Relaxed structures from a DFT study of interstitial Na in As2Te3 (C2/m)

They can include metastable forms and reference structures, such as a clean host or a free molecule. Learned potentials proposed many of the starting structures, and made any amorphous part.

A periodic cell (20 As, 1 Na and 30 Te atoms, charge +1), relaxed in r2SCAN+rVV10:
51
Lattice="-0.8559 0 9.9521 7.3066 -10.0542 0.0239 7.3066 10.0542 0.0239" pbc="T T T"
Na 7.308 -4.024 0.026
Te 5.223 -6.096 0.422
Te 5.221 -1.945 0.414
Te 12.73 0.049 0.387
Te 5.438 1.955 0.365
Te 5.485 6.037 0.386
As 2.724 -1.996 1.446
As 2.93 2.016 1.424
As 10.326 -4.025 1.467
As 10.228 0.002 1.454
As 10.027 4.001 1.468
Te 7.49 -7.962 2.734
Te 7.487 -0.082 2.737
Te 7.35 3.99 2.742
Te 7.351 8.078 2.735
Te 7.449 -4.022 3.061
Te 3.523 -4.024 3.385
Te 11.033 -2.01 3.414
Te 3.594 -0.023 3.406
Te 10.895 2.032 3.436
Te 3.719 4.017 3.399
As 1.094 0.035 4.181
As 8.397 1.973 4.207
As 8.348 6.035 4.208
As 8.571 -6.089 4.332
As 8.579 -1.957 4.328
As 5.186 -6.087 5.668
As 5.178 -1.953 5.674
As 12.666 0.039 5.822
As 5.364 1.973 5.79
As 5.411 6.038 5.794
Te 10.236 -4.022 6.615
Te 2.724 -2.01 6.586
Te 10.166 -0.021 6.593
Te 2.867 2.034 6.568
Te 10.04 4.016 6.605
Te 6.305 -4.022 6.942
Te 6.268 -7.959 7.268
Te 6.273 -0.079 7.267
Te 6.404 3.987 7.259
Te 6.409 8.078 7.266
As 3.435 -4.025 8.534
As 3.528 0 8.548
As 3.73 4.003 8.537
As 11.036 -1.995 8.553
As 10.829 2.014 8.579
Te 8.535 -6.098 9.581
Te 8.54 -1.947 9.587
Te 1.027 0.049 9.615
Te 8.322 1.956 9.634
Te 8.277 6.035 9.618

A periodic cell (20 As, 1 Na and 30 Te atoms, charge -1), relaxed in r2SCAN+rVV10:
51
Lattice="-0.8559 0 9.9521 7.3066 -10.0542 0.0239 7.3066 10.0542 0.0239" pbc="T T T"
Te 5.392 1.913 0.26
Te 5.541 5.981 0.327
Te 5.32 -5.975 0.374
Te 5.131 -1.975 0.436
Te 12.76 0.063 0.467
As 2.862 1.942 1.244
As 10.089 4.031 1.398
As 10.385 -3.983 1.472
As 2.693 -2.058 1.454
As 10.247 0.054 1.482
Te 7.604 -4.058 2.492
Te 7.489 -8.098 2.678
Te 7.494 -0.044 2.757
Te 7.414 3.996 2.758
Te 7.271 8.042 2.866
Te 3.481 -4.041 3.338
Te 3.873 3.959 3.319
Te 3.599 -0.068 3.364
Te 10.992 2.039 3.372
Te 11.004 -2.002 3.503
As 8.695 -6.178 4.014
As 8.471 -2.067 4.115
As 1.128 -0.018 4.227
As 8.534 2.042 4.234
As 8.312 6.005 4.254
Na 7.022 -4.487 5.407
As 5.183 -6.63 5.601
As 5.207 2.111 5.61
As 5.091 -1.986 5.701
As 5.285 5.989 5.756
As 12.79 0.016 5.971
Te 2.61 -2.034 6.538
Te 2.725 2.068 6.529
Te 10.254 -0.02 6.622
Te 10.173 3.988 6.611
Te 10.146 -3.97 6.705
Te 6.155 0.024 7.047
Te 6.292 3.985 7.17
Te 6.376 7.935 7.299
Te 6.353 -8.004 7.44
Te 6.226 -3.232 7.775
As 3.48 0.009 8.431
As 3.614 4.032 8.527
As 3.563 -3.959 8.629
As 10.839 2.032 8.564
As 11.039 -1.981 8.677
Te 8.415 -5.975 9.619
Te 0.974 0.029 9.551
Te 8.335 1.913 9.597
Te 8.258 5.974 9.624
Te 8.533 -1.999 9.778

A periodic cell (20 As, 1 Na and 30 Te atoms, atomic moments summing to 0.5 μB), relaxed in r2SCAN+rVV10:
51
Lattice="-0.8559 0 9.9521 7.3066 -10.0542 0.0239 7.3066 10.0542 0.0239" pbc="T T T"
Te 5.574 5.996 0.265
Te 5.394 -6.018 0.435
Te 12.768 0.008 0.386
Te 5.438 1.994 0.372
Te 5.297 -1.935 0.475
As 10.397 -4.058 1.28
As 2.749 -1.983 1.398
As 10.238 -0.063 1.385
As 2.922 1.95 1.377
As 10.162 4.116 1.484
Te 7.63 -3.991 2.333
Te 7.481 -8.059 2.689
Te 7.572 -0.009 2.822
Te 7.484 4.022 2.869
Te 7.383 8.047 2.852
Te 3.755 4.003 3.345
Te 3.559 -3.943 3.367
Te 11.086 -2.036 3.433
Te 3.6 -0.028 3.409
Te 11.077 2.006 3.509
As 8.554 -5.996 3.973
As 8.561 -2.109 4.084
As 1.119 0.043 4.229
As 8.561 2.028 4.324
As 8.414 6.054 4.317
Na 6.364 -4.346 4.907
As 4.803 -6.554 5.536
As 5.147 6.021 5.633
As 12.496 -0.105 5.747
As 5.226 2.004 5.682
As 5.427 -1.955 6.076
Te 2.896 -1.999 6.626
Te 2.763 2.032 6.613
Te 10.051 -4.018 6.699
Te 10.052 -0.042 6.681
Te 9.89 3.987 6.75
Te 6.181 -8.084 7.143
Te 6.231 4.029 7.109
Te 6.273 7.967 7.147
Te 6.29 0.173 7.347
Te 6.374 -3.84 7.733
As 11.025 -2.027 8.54
As 3.653 3.989 8.499
As 3.563 0.045 8.553
As 10.853 1.954 8.638
As 3.717 -3.99 8.714
Te 8.438 -6.047 9.59
Te 1.026 0.071 9.561
Te 8.484 -1.955 9.657
Te 8.365 1.976 9.72
Te 8.356 6.004 9.67

A periodic cell (20 As, 1 Na and 30 Te atoms, charge -1), relaxed in r2SCAN+rVV10:
51
Lattice="-0.8559 0 9.9521 7.3066 -10.0542 0.0239 7.3066 10.0542 0.0239" pbc="T T T"
Na 7.314 -4.014 0.027
Te 12.697 -0.015 0.436
Te 5.38 2.026 0.414
Te 5.396 6.036 0.428
Te 5.282 -6.117 0.494
Te 5.278 -1.924 0.501
As 10.124 0.023 1.383
As 2.812 1.988 1.36
As 10.237 -4.02 1.536
As 2.762 -2.009 1.467
As 10.07 4.02 1.497
Te 7.303 -8.041 2.611
Te 7.291 0.002 2.615
Te 7.271 4.027 2.704
Te 7.284 8.029 2.706
Te 7.238 -4.019 3.015
Te 3.455 -4.012 3.439
Te 10.81 -2.001 3.43
Te 3.445 -0.008 3.441
Te 3.498 4.005 3.404
Te 10.763 2.017 3.47
As 0.924 0.034 4.112
As 8.241 1.986 4.129
As 8.299 -6.163 4.197
As 8.305 -1.865 4.196
As 8.241 6.028 4.179
As 5.456 -6.174 5.797
As 5.461 -1.873 5.802
As 5.518 6.024 5.819
As 12.83 0.023 5.895
As 5.519 1.982 5.871
Te 2.999 2.013 6.535
Te 10.303 -4.023 6.565
Te 2.957 -1.996 6.578
Te 10.307 -0.007 6.552
Te 10.262 4.008 6.602
Te 6.509 -4.021 6.99
Te 6.483 4.031 7.297
Te 6.482 8.028 7.295
Te 6.462 -8.037 7.385
Te 6.463 0.006 7.387
As 3.52 -4.025 8.472
As 10.998 -2.009 8.525
As 3.684 4.011 8.511
As 3.633 0.021 8.625
As 10.95 1.983 8.639
Te 8.472 -6.121 9.506
Te 8.483 -1.923 9.497
Te 1.062 -0.017 9.571
Te 8.38 2.023 9.586
Te 8.361 6.027 9.573

A periodic cell (20 As, 1 Na and 30 Te atoms, charge +1), relaxed in HSE06:
51
Lattice="-0.8559 0 9.9521 7.3066 -10.0542 0.0239 7.3066 10.0542 0.0239" pbc="T T T"
Na 7.308 -4.026 0.025
Te 5.415 1.97 0.341
Te 5.211 -6.113 0.401
Te 5.214 -1.932 0.4
Te 12.722 0.044 0.363
Te 5.459 6.032 0.357
As 2.751 -1.984 1.442
As 10.239 0.004 1.443
As 2.933 2.008 1.421
As 10.343 -4.02 1.481
As 10.054 3.994 1.467
Te 7.381 3.991 2.735
Te 7.383 8.075 2.734
Te 7.509 -7.981 2.751
Te 7.508 -0.064 2.754
Te 7.487 -4.023 3.037
Te 3.521 -4.023 3.384
Te 11.03 -2.009 3.402
Te 3.574 -0.032 3.412
Te 10.877 2.04 3.434
Te 3.722 4.021 3.378
As 1.099 0.025 4.184
As 8.402 1.985 4.209
As 8.357 6.032 4.191
As 8.592 -6.086 4.311
As 8.594 -1.961 4.313
As 5.165 -6.084 5.691
As 5.165 -1.959 5.689
As 12.661 0.027 5.818
As 5.357 1.986 5.792
As 5.401 6.034 5.811
Te 10.237 -4.021 6.618
Te 2.729 -2.009 6.601
Te 10.186 -0.031 6.592
Te 2.882 2.042 6.568
Te 10.035 4.022 6.623
Te 6.271 -4.023 6.966
Te 6.251 -0.064 7.247
Te 6.25 -7.981 7.251
Te 6.377 3.991 7.267
Te 6.376 8.076 7.268
As 3.416 -4.022 8.52
As 3.704 3.994 8.535
As 11.008 -1.983 8.559
As 3.519 0.004 8.558
As 10.826 2.007 8.581
Te 8.548 -6.114 9.6
Te 8.545 -1.933 9.601
Te 1.037 0.043 9.639
Te 8.3 6.032 9.646
Te 8.344 1.968 9.66

A periodic cell (20 As, 1 Na and 30 Te atoms, net moment 1 μB), relaxed in HSE06:
51
Lattice="-0.8559 0 9.9521 7.3066 -10.0542 0.0239 7.3066 10.0542 0.0239" pbc="T T T"
Na 7.307 -4.023 0.025
Te 5.243 -6.131 0.448
Te 5.245 -1.911 0.446
Te 12.697 0.024 0.389
Te 5.392 1.989 0.364
Te 5.432 6.035 0.368
As 10.19 -0.008 1.419
As 2.884 2.016 1.394
As 10.313 -4.022 1.484
As 2.764 -1.973 1.456
As 10.066 3.983 1.476
Te 7.435 -7.981 2.716
Te 7.434 -0.065 2.713
Te 7.347 4.004 2.688
Te 7.347 8.06 2.691
Te 7.404 -4.022 3.025
Te 3.492 -4.022 3.406
Te 10.958 -2.019 3.381
Te 3.509 -0.022 3.436
Te 3.65 4.032 3.358
Te 10.811 2.033 3.459
As 1.016 0.025 4.135
As 8.306 6.033 4.145
As 8.319 1.986 4.158
As 8.509 -6.098 4.263
As 8.509 -1.945 4.262
As 5.251 -6.1 5.741
As 5.249 -1.946 5.738
As 5.438 1.985 5.84
As 12.746 0.025 5.87
As 5.453 6.033 5.855
Te 2.947 2.035 6.542
Te 10.267 -4.02 6.596
Te 2.801 -2.02 6.621
Te 10.252 -0.02 6.566
Te 10.109 4.031 6.643
Te 6.355 -4.021 6.977
Te 6.326 -7.978 7.291
Te 6.323 -0.063 7.286
Te 6.409 4.005 7.312
Te 6.412 8.061 7.314
As 3.447 -4.026 8.518
As 10.995 -1.973 8.545
As 3.691 3.981 8.527
As 3.567 -0.009 8.581
As 10.876 2.015 8.609
Te 8.515 -6.132 9.556
Te 8.513 -1.913 9.553
Te 1.06 0.022 9.613
Te 8.367 1.987 9.637
Te 8.327 6.032 9.633

A periodic cell (20 As, 1 Na and 30 Te atoms, charge -1), relaxed in HSE06:
51
Lattice="-0.8559 0 9.9521 7.3066 -10.0542 0.0239 7.3066 10.0542 0.0239" pbc="T T T"
Te 5.209 -2.017 0.436
Te 12.778 -0.004 0.436
Te 5.359 1.959 0.366
Te 5.549 6.009 0.36
Te 5.301 -5.997 0.452
As 10.237 -0.058 1.242
As 10.018 4.097 1.281
As 10.439 -3.868 1.431
As 2.723 -1.965 1.424
As 2.881 2.08 1.401
Te 7.628 -3.996 2.53
Te 7.49 -8.012 2.747
Te 7.485 -0.05 2.669
Te 7.324 3.955 2.707
Te 7.313 8.08 2.842
Te 10.838 2.033 3.206
Te 3.371 -4.083 3.287
Te 3.567 -0.117 3.38
Te 3.73 3.965 3.395
Te 11.002 -2 3.456
As 8.57 -5.987 4.118
As 8.502 -2.028 4.129
As 8.424 1.978 4.147
As 1.143 0.037 4.244
As 8.25 5.974 4.203
Na 5.874 -4.622 4.846
As 5.048 -7.214 5.357
As 5.251 2.032 5.832
As 12.795 0.465 5.921
As 5.42 5.987 5.863
As 5.378 -1.901 5.998
Te 2.861 -2.068 6.6
Te 10.329 -0.005 6.637
Te 2.762 2.001 6.631
Te 10.272 3.853 6.577
Te 10.238 -4.011 6.693
Te 6.308 3.946 7.327
Te 6.44 7.918 7.287
Te 6.243 0.129 7.398
Te 6.304 -3.776 7.6
Te 6.496 -7.929 7.65
As 11.173 -1.888 8.473
As 3.637 -3.923 8.578
As 3.445 0.082 8.579
As 11.005 2.124 8.628
As 3.649 4.133 8.63
Te 8.424 1.937 9.53
Te 8.251 6.03 9.522
Te 8.555 -2.023 9.585
Te 0.973 0.032 9.649
Te 8.454 -5.963 9.701

A periodic cell (20 As, 1 Na and 30 Te atoms, charge -1), relaxed in HSE06:
51
Lattice="-0.8559 0 9.9521 7.3066 -10.0542 0.0239 7.3066 10.0542 0.0239" pbc="T T T"
Na 7.311 -4.018 0.027
Te 12.674 -0.005 0.427
Te 5.363 2.017 0.41
Te 5.37 6.032 0.439
Te 5.266 -6.128 0.494
Te 5.26 -1.911 0.497
As 10.138 0.02 1.373
As 2.825 1.994 1.356
As 10.246 -4.018 1.529
As 2.771 -2.009 1.458
As 10.081 4.017 1.48
Te 7.32 -8.041 2.621
Te 7.323 -0.007 2.622
Te 7.287 4.034 2.683
Te 7.284 8.03 2.688
Te 7.274 -4.018 3.03
Te 3.451 -4.022 3.406
Te 10.805 -2.009 3.406
Te 3.434 -0.02 3.422
Te 10.751 2.03 3.447
Te 3.492 4.023 3.383
As 0.931 0.023 4.084
As 8.244 1.994 4.101
As 8.249 6.032 4.143
As 8.316 -6.17 4.191
As 8.324 -1.864 4.195
As 5.437 -6.176 5.806
As 5.439 -1.87 5.81
As 12.828 0.017 5.917
As 5.517 1.987 5.896
As 5.508 6.025 5.858
Te 10.307 -4.022 6.597
Te 2.956 -2.011 6.596
Te 10.323 -0.021 6.578
Te 3.012 2.032 6.556
Te 10.264 4.022 6.62
Te 6.482 -4.021 6.975
Te 6.47 4.032 7.317
Te 6.474 8.03 7.312
Te 6.438 -8.037 7.376
Te 6.433 -0.002 7.385
As 3.513 -4.024 8.475
As 10.988 -2.013 8.542
As 3.676 4.012 8.526
As 3.62 0.015 8.628
As 10.935 1.993 8.647
Te 8.492 -6.135 9.506
Te 8.498 -1.911 9.503
Te 1.086 -0.008 9.573
Te 8.397 2.017 9.591
Te 8.39 6.03 9.565

A periodic cell (20 As, 1 Na and 30 Te atoms, charge +1), relaxed in DD-RSH-CAM:
51
Lattice="-0.8559 0 9.9521 7.3066 -10.0542 0.0239 7.3066 10.0542 0.0239" pbc="T T T"
Na 7.308 -4.026 0.025
Te 5.431 1.967 0.348
Te 5.216 -6.112 0.409
Te 5.219 -1.932 0.408
Te 12.738 0.046 0.37
Te 5.472 6.032 0.363
As 2.734 -1.985 1.442
As 10.23 0.003 1.449
As 2.925 2.009 1.425
As 10.328 -4.021 1.477
As 10.037 3.995 1.467
Te 7.508 -7.978 2.745
Te 7.507 -0.068 2.748
Te 7.372 3.991 2.729
Te 7.374 8.076 2.729
Te 7.489 -4.023 3.039
Te 3.525 -4.023 3.392
Te 11.04 -2.007 3.409
Te 3.582 -0.03 3.418
Te 10.885 2.039 3.441
Te 3.732 4.019 3.386
As 1.093 0.027 4.194
As 8.396 1.983 4.219
As 8.35 6.032 4.203
As 8.594 -6.088 4.328
As 8.597 -1.958 4.33
As 5.163 -6.087 5.674
As 5.162 -1.956 5.672
As 12.667 0.029 5.807
As 5.362 1.984 5.782
As 5.409 6.034 5.799
Te 10.233 -4.021 6.61
Te 2.718 -2.008 6.593
Te 10.178 -0.029 6.585
Te 2.874 2.041 6.561
Te 10.025 4.019 6.615
Te 6.269 -4.023 6.964
Te 6.251 -7.977 7.257
Te 6.252 -0.068 7.253
Te 6.386 3.99 7.272
Te 6.385 8.077 7.274
As 3.432 -4.022 8.524
As 3.722 3.995 8.535
As 11.026 -1.984 8.559
As 3.528 0.003 8.553
As 10.835 2.008 8.577
Te 8.542 -6.113 9.591
Te 8.54 -1.933 9.592
Te 1.021 0.045 9.633
Te 8.287 6.032 9.639
Te 8.328 1.965 9.653

A periodic cell (20 As, 1 Na and 30 Te atoms, net moment 1 μB), relaxed in DD-RSH-CAM:
51
Lattice="-0.8559 0 9.9521 7.3066 -10.0542 0.0239 7.3066 10.0542 0.0239" pbc="T T T"
Na 7.308 -4.023 0.026
Te 5.204 -6.102 0.445
Te 5.206 -1.938 0.442
Te 12.732 0.057 0.396
Te 5.428 1.956 0.369
Te 5.476 6.035 0.374
As 2.702 -1.974 1.449
As 10.216 -0.018 1.441
As 2.913 2.027 1.414
As 10.325 -4.021 1.453
As 10.005 3.984 1.473
Te 7.439 -7.947 2.691
Te 7.437 -0.101 2.693
Te 7.293 3.976 2.68
Te 7.296 8.089 2.682
Te 7.425 -4.021 3.018
Te 3.435 -4.022 3.411
Te 10.977 -2.01 3.41
Te 3.501 -0.023 3.423
Te 10.803 2.033 3.447
Te 3.668 4.022 3.386
As 0.994 0.054 4.138
As 8.229 6.034 4.144
As 8.295 1.958 4.161
As 8.517 -6.098 4.287
As 8.519 -1.947 4.29
As 5.242 -6.099 5.716
As 5.239 -1.949 5.712
As 5.459 1.957 5.838
As 12.77 0.053 5.867
As 5.53 6.033 5.858
Te 10.323 -4.021 6.591
Te 2.781 -2.011 6.592
Te 10.261 -0.022 6.578
Te 2.953 2.035 6.554
Te 10.09 4.021 6.616
Te 6.333 -4.021 6.985
Te 6.322 -7.945 7.314
Te 6.319 -0.099 7.306
Te 6.464 3.976 7.318
Te 6.464 8.09 7.323
As 3.434 -4.025 8.549
As 3.753 3.984 8.53
As 11.056 -1.974 8.552
As 3.539 -0.018 8.559
As 10.848 2.026 8.589
Te 8.555 -6.104 9.558
Te 8.552 -1.94 9.557
Te 1.026 0.054 9.607
Te 8.332 1.954 9.632
Te 8.282 6.031 9.627

A periodic cell (20 As, 1 Na and 30 Te atoms, charge -1), relaxed in DD-RSH-CAM:
51
Lattice="-0.8559 0 9.9521 7.3066 -10.0542 0.0239 7.3066 10.0542 0.0239" pbc="T T T"
Te 5.334 1.96 0.315
Te 5.54 5.999 0.338
Te 5.319 -5.973 0.406
Te 5.165 -2.003 0.358
Te 12.765 0.019 0.472
As 10.196 -0.065 1.294
As 10.02 4.068 1.285
As 2.664 -2.018 1.446
As 2.837 2.041 1.395
As 10.387 -3.9 1.466
Te 7.711 -3.991 2.559
Te 7.51 -0.016 2.656
Te 7.428 3.998 2.761
Te 7.603 -8.028 2.96
Te 7.432 8.063 2.966
Te 3.53 -4.066 3.24
Te 10.916 2.047 3.17
Te 3.71 -0.09 3.339
Te 3.87 4.008 3.334
Te 10.995 -1.951 3.458
As 8.482 -2.019 4.143
As 8.493 1.988 4.162
As 8.438 5.981 4.298
As 8.809 -6.143 4.391
As 1.342 -0.005 4.411
Na 6.048 -4.679 4.843
As 5.077 -7.194 5.405
As 5.077 2.1 5.652
As 5.17 -1.895 5.842
As 5.39 6.028 5.818
As 12.811 0.446 5.923
Te 2.568 2.087 6.501
Te 10.225 3.849 6.544
Te 2.661 -2.054 6.579
Te 10.334 0.007 6.634
Te 10.197 -3.936 6.674
Te 6.066 0.152 7.208
Te 6.236 3.928 7.214
Te 6.435 7.913 7.305
Te 6.243 -3.65 7.529
Te 6.481 -7.923 7.671
As 3.614 -4.018 8.534
As 11.145 -1.924 8.538
As 3.428 -0.032 8.637
As 10.955 2.042 8.631
As 3.613 4.149 8.607
Te 8.382 1.932 9.529
Te 8.229 6.017 9.538
Te 8.517 -2.021 9.585
Te 8.412 -5.932 9.717
Te 0.909 0.033 9.7

A periodic cell (20 As, 1 Na and 30 Te atoms, charge -1), relaxed in DD-RSH-CAM:
51
Lattice="-0.8559 0 9.9521 7.3066 -10.0542 0.0239 7.3066 10.0542 0.0239" pbc="T T T"
Na 7.311 -4.018 0.027
Te 12.688 -0.006 0.428
Te 5.378 2.017 0.412
Te 5.385 6.033 0.436
Te 5.27 -6.124 0.496
Te 5.265 -1.914 0.498
As 10.132 0.018 1.385
As 2.82 1.995 1.367
As 10.233 -4.018 1.523
As 2.754 -2.01 1.464
As 10.065 4.019 1.485
Te 7.306 -8.04 2.607
Te 7.309 -0.008 2.608
Te 7.273 4.032 2.677
Te 7.268 8.031 2.682
Te 7.263 -4.018 3.029
Te 3.447 -4.023 3.427
Te 10.804 -2.004 3.42
Te 3.435 -0.016 3.435
Te 3.491 4.019 3.397
Te 10.75 2.026 3.459
As 0.916 0.027 4.092
As 8.228 1.99 4.11
As 8.301 -6.176 4.204
As 8.309 -1.857 4.208
As 8.231 6.032 4.157
As 5.452 -6.182 5.793
As 5.454 -1.865 5.798
As 5.526 6.025 5.844
As 12.842 0.02 5.91
As 5.531 1.983 5.888
Te 3.011 2.027 6.542
Te 10.311 -4.022 6.577
Te 2.958 -2.006 6.582
Te 10.322 -0.017 6.564
Te 10.265 4.017 6.606
Te 6.494 -4.021 6.976
Te 6.485 4.032 7.324
Te 6.49 8.031 7.319
Te 6.453 -8.036 7.39
Te 6.447 -0.003 7.399
As 3.526 -4.024 8.481
As 11.004 -2.014 8.536
As 3.692 4.014 8.52
As 3.626 0.015 8.616
As 10.941 1.994 8.636
Te 8.487 -6.131 9.504
Te 8.493 -1.915 9.502
Te 1.071 -0.009 9.572
Te 8.383 2.016 9.591
Te 8.374 6.03 9.567

A periodic cell (20 As and 30 Te atoms), relaxed in HSE06:
50
Lattice="-0.8559 0 9.9521 7.3066 -10.0542 0.0239 7.3066 10.0542 0.0239" pbc="T T T"
Te 5.353 -6.017 0.385
Te 5.332 -2.015 0.379
Te 12.712 0.007 0.388
Te 5.347 1.999 0.357
Te 5.41 6.028 0.353
As 10.229 -3.94 1.422
As 2.85 -1.97 1.437
As 10.21 0.045 1.404
As 2.858 2.082 1.404
As 10.156 4.05 1.437
Te 7.443 -0.022 2.641
Te 7.455 -8.023 2.733
Te 7.475 -4.016 2.682
Te 7.406 3.999 2.655
Te 7.421 8.056 2.717
Te 3.554 -4.059 3.377
Te 10.918 -2.026 3.401
Te 3.592 -0.032 3.378
Te 10.87 1.982 3.419
Te 3.623 4.005 3.38
As 8.437 -2 4.148
As 8.387 1.988 4.135
As 8.464 -6.003 4.185
As 1.127 0.014 4.179
As 8.377 6.011 4.17
As 5.271 -2.011 5.822
As 5.286 1.998 5.81
As 5.339 6.032 5.825
As 5.358 -6.016 5.856
As 12.708 0.007 5.869
Te 10.172 -4.028 6.611
Te 2.794 -2.047 6.598
Te 10.216 -0.018 6.599
Te 2.819 1.986 6.597
Te 10.176 3.994 6.617
Te 6.349 -8.016 7.333
Te 6.29 -3.991 7.333
Te 6.258 -0.019 7.29
Te 6.307 3.995 7.286
Te 6.353 8.038 7.315
As 3.523 -3.971 8.583
As 10.919 -1.945 8.559
As 3.519 0.034 8.582
As 10.902 2.082 8.6
As 3.584 4.078 8.573
Te 8.4 -6.017 9.64
Te 8.431 -2.004 9.605
Te 1.04 -0.001 9.64
Te 8.399 1.997 9.612
Te 8.353 6.008 9.645

A periodic cell (20 As and 30 Te atoms), relaxed in DD-RSH-CAM:
50
Lattice="-0.8559 0 9.9521 7.3066 -10.0542 0.0239 7.3066 10.0542 0.0239" pbc="T T T"
Te 5.318 -2.001 0.344
Te 5.342 2.01 0.315
Te 5.355 -6.009 0.39
Te 12.712 0.018 0.421
Te 5.4 6.041 0.352
As 10.181 -3.95 1.435
As 10.178 0.025 1.417
As 2.84 2.054 1.42
As 2.809 -2.026 1.456
As 10.131 4 1.452
Te 7.448 -0.007 2.652
Te 7.443 4.024 2.717
Te 7.516 -4.022 2.755
Te 7.547 -8.02 2.884
Te 7.509 8.077 2.87
Te 3.627 -4.054 3.372
Te 10.934 -1.977 3.407
Te 3.732 -0.006 3.364
Te 10.883 2 3.42
Te 3.725 4.06 3.368
As 8.45 -1.98 4.189
As 8.394 1.991 4.181
As 8.589 -5.997 4.303
As 1.312 0.038 4.336
As 8.477 6.017 4.263
As 5.129 -2.009 5.736
As 5.104 2.008 5.703
As 5.334 -6.014 5.846
As 5.28 6.044 5.785
As 12.74 0.014 5.888
Te 10.113 -3.962 6.62
Te 2.661 -2.042 6.592
Te 10.23 0.015 6.588
Te 2.651 2.031 6.582
Te 10.144 3.99 6.611
Te 6.134 0.005 7.187
Te 6.212 3.977 7.205
Te 6.225 -3.956 7.291
Te 6.336 8.018 7.338
Te 6.345 -7.995 7.376
As 3.515 -4.036 8.599
As 10.919 -1.962 8.584
As 3.486 -0.005 8.596
As 10.904 2.028 8.607
As 3.561 4.084 8.583
Te 8.397 -1.982 9.605
Te 8.372 1.998 9.597
Te 8.356 -5.993 9.68
Te 0.991 0.009 9.698
Te 8.312 6.006 9.674

A periodic cell (20 As, 1 Na and 30 Te atoms, charge -1), relaxed in HSE06:
51
Lattice="-0.8559 0 9.9521 7.3066 -10.0542 0.0239 7.3066 10.0542 0.0239" pbc="T T T"
Te 5.314 1.954 0.297
Te 5.529 6 0.337
Te 5.306 -5.971 0.401
Te 5.157 -2.002 0.352
Te 12.746 0.017 0.456
As 10.207 -0.063 1.303
As 10.033 4.068 1.28
As 2.674 -2.011 1.437
As 2.854 2.044 1.391
As 10.387 -3.897 1.464
Te 7.705 -3.982 2.579
Te 7.506 -0.011 2.657
Te 7.439 3.999 2.763
Te 7.614 -8.03 2.963
Te 7.433 8.047 2.967
Te 3.512 -4.066 3.239
Te 10.915 2.053 3.191
Te 3.695 -0.089 3.329
Te 3.856 4.012 3.332
Te 11.004 -1.955 3.449
As 8.5 -2.003 4.122
As 8.498 1.985 4.148
As 8.431 5.979 4.291
As 8.812 -6.144 4.383
As 1.337 -0.012 4.392
Na 6.042 -4.685 4.848
As 5.079 -7.192 5.419
As 5.085 2.089 5.658
As 5.382 6.028 5.828
As 5.177 -1.903 5.858
As 12.799 0.45 5.934
Te 2.591 2.093 6.499
Te 2.678 -2.058 6.578
Te 10.24 3.846 6.552
Te 10.2 -3.943 6.675
Te 10.338 0.01 6.653
Te 6.059 0.153 7.211
Te 6.217 3.923 7.202
Te 6.425 7.902 7.303
Te 6.23 -3.639 7.539
Te 6.471 -7.921 7.658
As 3.603 -4.023 8.536
As 11.146 -1.927 8.527
As 3.421 -0.046 8.642
As 10.946 2.055 8.63
As 3.597 4.164 8.61
Te 8.398 1.925 9.534
Te 8.536 -2.008 9.591
Te 8.241 6.019 9.551
Te 8.425 -5.942 9.725
Te 0.932 0.038 9.699

A periodic cell (20 As, 1 Na and 30 Te atoms, charge -1), relaxed in DD-RSH-CAM:
51
Lattice="-0.8559 0 9.9521 7.3066 -10.0542 0.0239 7.3066 10.0542 0.0239" pbc="T T T"
Te 12.786 0.004 0.446
Te 5.377 1.957 0.376
Te 5.546 6.024 0.352
Te 5.323 -6.001 0.466
Te 5.23 -2.005 0.451
As 10.223 -0.072 1.263
As 10.017 4.094 1.303
As 10.416 -3.884 1.428
As 2.715 -1.964 1.43
As 2.87 2.054 1.403
Te 7.618 -4 2.521
Te 7.479 -8.008 2.724
Te 7.471 -0.05 2.659
Te 7.326 3.957 2.684
Te 7.306 8.083 2.81
Te 10.842 2.034 3.203
Te 3.367 -4.067 3.316
Te 3.553 -0.1 3.403
Te 3.74 3.971 3.398
Te 10.984 -1.989 3.469
As 8.572 -5.995 4.131
As 8.477 -2.029 4.143
As 8.41 1.977 4.149
As 8.228 5.982 4.205
As 1.108 0.04 4.251
Na 5.887 -4.618 4.846
As 5.062 -7.203 5.344
As 5.256 2.037 5.811
As 5.43 5.985 5.85
As 12.81 0.451 5.917
As 5.397 -1.908 5.998
Te 2.87 -2.057 6.605
Te 10.329 0.014 6.623
Te 2.759 2.012 6.625
Te 10.276 3.883 6.571
Te 10.239 -4.001 6.685
Te 6.325 3.948 7.332
Te 6.463 7.924 7.29
Te 6.253 0.131 7.412
Te 6.328 -3.81 7.596
Te 6.513 -7.922 7.651
As 11.171 -1.909 8.476
As 3.654 -3.944 8.591
As 3.479 0.053 8.579
As 11.008 2.115 8.622
As 3.653 4.108 8.621
Te 8.415 1.941 9.526
Te 8.245 6.044 9.522
Te 8.516 -2.023 9.572
Te 0.967 0.032 9.637
Te 8.432 -5.966 9.699
